Relaxed structures: MgTiIrAl

Films of MgTiIrAl with (110) faces were cut to different thicknesses. Each has the bulk's composition, and bare surfaces. The in-plane lattice was held at the bulk's, and all atoms relaxed.

MgTiIrAl (F-43m), relaxed in r2SCAN+SOC (our DFT code):
{"group": "F-43m", "cell": {"a": 6.214}, "sites": [["Al", "4d", 0.25, 0.25, 0.75], ["Ir", "4b", 0, 0, 0.5], ["Mg", "4a", 0, 0, 0], ["Ti", "4c", 0.25, 0.25, 0.25]]}

The (110) surface of MgTiIrAl (F-43m), 4.4 Å film, relaxed in r2SCAN (our DFT code):
8
Lattice="6.2153 0 0 0 4.3949 0 0 0 15.1899" pbc="T T F"
Mg 2.893 2.197 5.936
Ti 4.902 0 6.491
Al 1.367 0 6.799
Ir 0.161 2.197 6.85
Ir 3.268 0 8.34
Al 4.474 2.197 8.391
Ti 1.795 2.197 8.699
Mg 6.001 0 9.254

The (110) surface of MgTiIrAl (F-43m), 4.4 Å film, relaxed in PBEsol (Quantum ESPRESSO):
8
Lattice="6.1932 0 0 0 4.3792 0 0 0 15.1899" pbc="T T F"
Mg 2.898 2.19 5.871
Ti 4.863 0 6.539
Al 1.377 0 6.785
Ir 0.153 2.19 6.81
Ir 3.249 0 8.38
Al 4.473 2.19 8.405
Ti 1.766 2.19 8.651
Mg 5.994 0 9.319

The (110) surface of MgTiIrAl (F-43m), 4.4 Å film, relaxed in r2SCAN+SOC (our DFT code):
8
Lattice="6.2142 0 0 0 4.3941 0 0 0 15.1899" pbc="T T F"
Mg 2.891 2.197 5.916
Ti 4.898 0 6.502
Al 1.372 0 6.798
Ir 0.16 2.197 6.838
Ir 3.267 0 8.352
Al 4.48 2.197 8.392
Ti 1.791 2.197 8.688
Mg 5.998 0 9.274

The (110) surface of MgTiIrAl (F-43m), 8.8 Å film, relaxed in r2SCAN (our DFT code):
16
Lattice="6.2153 0 0 0 4.3949 0 0 0 19.5698" pbc="T T F"
Mg 2.868 2.197 5.549
Al 1.499 0 6.516
Ti 4.629 0 6.614
Ir 0.044 2.197 6.686
Ti 1.708 2.197 8.518
Al 4.63 2.197 8.566
Ir 3.218 0 8.741
Mg 0.05 0 8.794
Ir 0.11 2.197 10.829
Mg 3.158 2.197 10.776
Al 1.522 0 11.004
Ti 4.815 0 11.052
Ir 3.151 0 12.884
Ti 1.521 2.197 12.956
Al 4.607 2.197 13.054
Mg 5.976 0 14.02

The (110) surface of MgTiIrAl (F-43m), 8.8 Å film, relaxed in PBEsol (Quantum ESPRESSO):
16
Lattice="6.1932 0 0 0 4.3792 0 0 0 19.5698" pbc="T T F"
Mg 2.893 2.19 5.57
Al 1.49 0 6.522
Ti 4.608 0 6.637
Ir 0.034 2.19 6.694
Ti 1.703 2.19 8.51
Al 4.604 2.19 8.567
Mg 0.049 0 8.799
Ir 3.198 0 8.754
Ir 0.102 2.19 10.816
Mg 3.146 2.19 10.771
Al 1.507 0 11.003
Ti 4.8 0 11.059
Ir 3.13 0 12.876
Ti 1.511 2.19 12.933
Al 4.587 2.19 13.048
Mg 5.99 0 13.999

The (110) surface of MgTiIrAl (F-43m), 8.8 Å film, relaxed in r2SCAN+SOC (our DFT code):
16
Lattice="6.2142 0 0 0 4.3941 0 0 0 19.5698" pbc="T T F"
Mg 2.867 2.197 5.549
Al 1.496 0 6.518
Ti 4.637 0 6.613
Ir 0.048 2.197 6.688
Ti 1.703 2.197 8.523
Al 4.627 2.197 8.561
Ir 3.215 0 8.736
Mg 0.05 0 8.795
Ir 0.108 2.197 10.834
Mg 3.157 2.197 10.775
Al 1.52 0 11.009
Ti 4.81 0 11.047
Ir 3.155 0 12.882
Ti 1.53 2.197 12.957
Al 4.603 2.197 13.052
Mg 5.974 0 14.021

The (110) surface of MgTiIrAl (F-43m), 13.1 Å film, relaxed in r2SCAN (our DFT code):
24
Lattice="6.2153 0 0 0 4.3949 0 0 0 23.9497" pbc="T T F"
Mg 2.901 2.197 5.693
Al 1.475 0 6.52
Ti 4.671 0 6.566
Ir 0.03 2.197 6.68
Ti 1.656 2.197 8.57
Al 4.609 2.197 8.578
Ir 3.18 0 8.704
Mg 0.027 0 8.771
Mg 3.128 2.197 10.832
Al 1.581 0 10.915
Ti 4.686 0 10.903
Ir 0.026 2.197 10.87
Ti 1.578 2.197 13.047
Al 4.689 2.197 13.035
Mg 0.02 0 13.118
Ir 3.134 0 13.079
Ir 0.072 2.197 15.246
Mg 3.134 2.197 15.179
Al 1.501 0 15.371
Ti 4.764 0 15.38
Ir 3.138 0 17.27
Ti 1.563 2.197 17.384
Al 4.582 2.197 17.43
Mg 6.009 0 18.257

The (110) surface of MgTiIrAl (F-43m), 13.1 Å film, relaxed in PBEsol (Quantum ESPRESSO):
24
Lattice="6.1932 0 0 0 4.3792 0 0 0 23.9497" pbc="T T F"
Mg 2.923 2.19 5.707
Al 1.476 0 6.536
Ti 4.653 0 6.597
Ir 0.022 2.19 6.69
Ti 1.649 2.19 8.575
Al 4.585 2.19 8.59
Ir 3.16 0 8.718
Mg 0.03 0 8.783
Mg 3.111 2.19 10.833
Al 1.572 0 10.923
Ti 4.666 0 10.907
Ir 0.023 2.19 10.868
Ti 1.57 2.19 13.043
Al 4.668 2.19 13.026
Mg 0.014 0 13.117
Ir 3.119 0 13.082
Ir 0.063 2.19 15.232
Mg 3.126 2.19 15.166
Al 1.488 0 15.36
Ti 4.746 0 15.375
Ir 3.119 0 17.26
Ti 1.557 2.19 17.353
Al 4.573 2.19 17.413
Mg 6.02 0 18.243

The (110) surface of MgTiIrAl (F-43m), 13.1 Å film, relaxed in r2SCAN+SOC (our DFT code):
24
Lattice="6.2142 0 0 0 4.3941 0 0 0 23.9497" pbc="T T F"
Mg 2.907 2.197 5.71
Al 1.466 0 6.523
Ti 4.685 0 6.567
Ir 0.033 2.197 6.683
Ti 1.651 2.197 8.578
Al 4.606 2.197 8.575
Ir 3.176 0 8.704
Mg 0.024 0 8.775
Mg 3.128 2.197 10.833
Al 1.581 0 10.913
Ti 4.682 0 10.904
Ir 0.026 2.197 10.874
Ti 1.575 2.197 13.046
Al 4.688 2.197 13.036
Mg 0.021 0 13.117
Ir 3.133 0 13.076
Ir 0.069 2.197 15.246
Mg 3.131 2.197 15.175
Al 1.498 0 15.374
Ti 4.758 0 15.372
Ir 3.14 0 17.267
Ti 1.578 2.197 17.383
Al 4.573 2.197 17.427
Mg 6.014 0 18.24

The (110) surface of MgTiIrAl (F-43m), 17.5 Å film, relaxed in r2SCAN (our DFT code):
32
Lattice="6.2153 0 0 0 4.3949 0 0 0 28.3296" pbc="T T F"
Mg 2.899 2.197 5.705
Al 1.465 0 6.513
Ti 4.666 0 6.556
Ir 0.023 2.197 6.675
Ti 1.65 2.197 8.568
Al 4.602 2.197 8.576
Ir 3.175 0 8.696
Mg 0.019 0 8.761
Mg 3.121 2.197 10.836
Al 1.576 0 10.899
Ti 4.676 0 10.887
Ir 0.02 2.197 10.871
Mg 0.018 0 13.084
Ir 3.128 0 13.077
Ti 1.574 2.197 13.055
Al 4.679 2.197 13.052
Mg 3.125 2.197 15.246
Al 1.572 0 15.278
Ti 4.681 0 15.275
Ir 0.02 2.197 15.253
Ti 1.569 2.197 17.443
Al 4.684 2.197 17.431
Mg 0.014 0 17.494
Ir 3.127 0 17.459
Ir 0.067 2.197 19.634
Mg 3.127 2.197 19.569
Al 1.494 0 19.753
Ti 4.758 0 19.762
Ir 3.131 0 21.655
Ti 1.559 2.197 21.774
Al 4.573 2.197 21.817
Mg 6.007 0 22.624

The (110) surface of MgTiIrAl (F-43m), 17.5 Å film, relaxed in PBEsol (Quantum ESPRESSO):
32
Lattice="6.1932 0 0 0 4.3792 0 0 0 28.3296" pbc="T T F"
Mg 2.917 2.19 5.732
Al 1.458 0 6.531
Ti 4.656 0 6.589
Ir 0.022 2.19 6.697
Ti 1.647 2.19 8.58
Al 4.58 2.19 8.592
Ir 3.16 0 8.72
Mg 0.022 0 8.779
Mg 3.107 2.19 10.845
Al 1.567 0 10.913
Ti 4.657 0 10.898
Ir 0.016 2.19 10.88
Mg 0.013 0 13.09
Ir 3.114 0 13.082
Ti 1.564 2.19 13.056
Al 4.659 2.19 13.054
Ir 0.017 2.19 15.247
Mg 3.11 2.19 15.24
Al 1.562 0 15.276
Ti 4.661 0 15.273
Ir 3.113 0 17.45
Ti 1.561 2.19 17.431
Al 4.664 2.19 17.417
Mg 0.01 0 17.485
Ir 0.063 2.19 19.61
Mg 3.119 2.19 19.55
Al 1.483 0 19.738
Ti 4.744 0 19.75
Ir 3.118 0 21.633
Ti 1.559 2.19 21.74
Al 4.555 2.19 21.798
Mg 6.013 0 22.598

The (110) surface of MgTiIrAl (F-43m), 17.5 Å film, relaxed in r2SCAN+SOC (our DFT code):
32
Lattice="6.2142 0 0 0 4.3941 0 0 0 28.3296" pbc="T T F"
Mg 2.904 2.197 5.712
Al 1.459 0 6.514
Ti 4.678 0 6.56
Ir 0.025 2.197 6.676
Ti 1.646 2.197 8.573
Al 4.601 2.197 8.576
Ir 3.17 0 8.695
Mg 0.019 0 8.763
Mg 3.121 2.197 10.836
Al 1.576 0 10.899
Ti 4.674 0 10.887
Ir 0.019 2.197 10.874
Mg 0.017 0 13.083
Ir 3.126 0 13.076
Ti 1.572 2.197 13.055
Al 4.677 2.197 13.052
Mg 3.124 2.197 15.246
Al 1.57 0 15.277
Ti 4.679 0 15.275
Ir 0.019 2.197 15.253
Ti 1.567 2.197 17.442
Al 4.683 2.197 17.43
Mg 0.014 0 17.493
Ir 3.126 0 17.455
Ir 0.062 2.197 19.635
Mg 3.126 2.197 19.566
Al 1.494 0 19.754
Ti 4.753 0 19.756
Ir 3.132 0 21.654
Ti 1.571 2.197 21.77
Al 4.566 2.197 21.816
Mg 6.011 0 22.618
